Relaxed structures: Zn2SeTe

In Zn2SeTe, a fraction x of the Se atoms was replaced by S. Every composition used one cell of 16 atoms with 4 of these sites, and the atoms and the lattice relaxed.

Zn2SeTe (P-4m2), relaxed in PBE+D4 (CP2K):
{"group": "P-4m2", "cell": {"a": 4.18, "c": 5.889}, "sites": [["Se", "1b", 0.5, 0.5, 0], ["Te", "1d", 0, 0, 0.5], ["Zn", "2g", 0, 0.5, 0.2321]]}

Zn8Se3STe4 (I-4m2), relaxed in PBE+D4 (CP2K):
{"group": "I-4m2", "cell": {"a": 8.311, "c": 11.688}, "sites": [["S", "2a", 0, 0, 0], ["Se", "2b", 0, 0, 0.5], ["Se", "4f", 0, 0.5, 0.001], ["Te", "8h", 0.2482, 0.2518, 0.75], ["Zn", "8i", 0, 0.2428, 0.89], ["Zn", "8i", 0, 0.2498, 0.3832]]}

Zn4SeSTe2 (P-42m), relaxed in PBE+D4 (CP2K):
{"group": "P-42m", "cell": {"a": 5.841, "c": 5.804}, "sites": [["S", "1d", 0.5, 0.5, 0], ["Se", "1a", 0, 0, 0], ["Te", "2f", 0, 0.5, 0.5], ["Zn", "4n", 0.2563, 0.2563, 0.7765]]}

Zn8SeS3Te4 (I-4m2), relaxed in PBE+D4 (CP2K):
{"group": "I-4m2", "cell": {"a": 8.215, "c": 11.524}, "sites": [["S", "2a", 0, 0, 0], ["S", "4f", 0, 0.5, 0.5025], ["Se", "2b", 0, 0, 0.5], ["Te", "8h", 0.2496, 0.2504, 0.25], ["Zn", "8i", 0, 0.2487, 0.8907], ["Zn", "8i", 0, 0.259, 0.3899]]}

Zn2STe (P-4m2), relaxed in PBE+D4 (CP2K):
{"group": "P-4m2", "cell": {"a": 4.08, "c": 5.727}, "sites": [["S", "1b", 0.5, 0.5, 0], ["Te", "1d", 0, 0, 0.5], ["Zn", "2g", 0, 0.5, 0.2169]]}
